Crystal record: Zr2Cu2GaAl (P-6m2)

Zr2Cu2GaAl was modelled from Zr2Pt2GaAl (P-6m2) by replacing Pt by Cu.

Method
r2SCAN: meta-GGA DFT (our DFT code), gave the structure
PBEsol: plane-wave DFT (our DFT code), relaxed for itself

Computing times, on virtual CPUs of a shared AMD EPYC server
Method | k-points | One run
r2SCAN (our DFT code) | 10×10×7 | 48 s on 1 CPU
PBEsol (our DFT code) | 10×10×7 | 29 s on 1 CPU
LAK (VASP) | 10×10×7 | not given
HSE06 (our DFT code) | 8×8×6 | 49 s on 4 CPUs
HISS (our DFT code) | 8×8×6 | 48 s on 4 CPUs
One run is the wall time to compute the 6-atom cell from scratch, at fixed geometry with those k-points, plus any analysis of its bands, orbitals and charges, which differs between methods.

A machine-learned potential finds that this structure, once disturbed, distorts and gains at least 17 meV per atom. The plasma energy is the unscreened one, from the bands' slopes on the Fermi surface, which was sampled on a fine grid of its own, and not on the k-mesh. It is not the plasmon's energy, which is shifted by transitions between bands. Among metals that have been measured, Drude fits to optical data mostly come within 10% of such values for simple and noble metals. They are up to about 40% lower for transition metals and their compounds, and lower still for strongly correlated ones. The mean over directions is a root mean square. The product ρλ of resistivity and mean free path follows from the Fermi surface alone, which was sampled on a fine grid of its own, and not on the k-mesh. It assumes one mean free path λ for all electrons, and gives neither ρ nor λ by itself. The smaller it is, the less resistivity a thin film's or wire's surfaces add. As a guide to real films it is rough: among metals that have been measured, fits to resistivity against thickness match it for some, and are larger for most, at times tenfold. The mean over directions is a harmonic one.

Structure
The crystal is hexagonal (P-6m2). Its primitive cell in JSON:
{"lattice_angstrom": [[4.2201, 0.0, 0.0], [-2.11, 3.6547, 0.0], [0.0, 0.0, 6.4743]], "species": ["Al", "Ga", "Zr", "Zr", "Cu", "Cu"], "fractional": [[0.6667, 0.3333, 0.0], [0.3333, 0.6667, 0.5], [0.0, 0.0, 0.2516], [0.0, 0.0, 0.7484], [0.3333, 0.6667, 0.0], [0.6667, 0.3333, 0.5]]}

Properties
Method | Formation energy (eV/atom) | Volume per atom (Å³) | Drude plasma energy (mean over directions), in eV | Resistivity times mean free path, ρλ (mean over directions), in 10⁻¹⁶ Ω m²
r2SCAN | −0.448 | 16.64 | 4.11 | 12.3
PBEsol | −0.425 | 16.28 | 3.94 | 11.9

It has no band gap in r2SCAN, and the states at the Fermi level are mainly Zr d. It has none in HSE06 or HISS either.

Stability
At 0 K, PBEsol finds it unstable, with imaginary vibration at the zone centre (down to 110i cm⁻¹).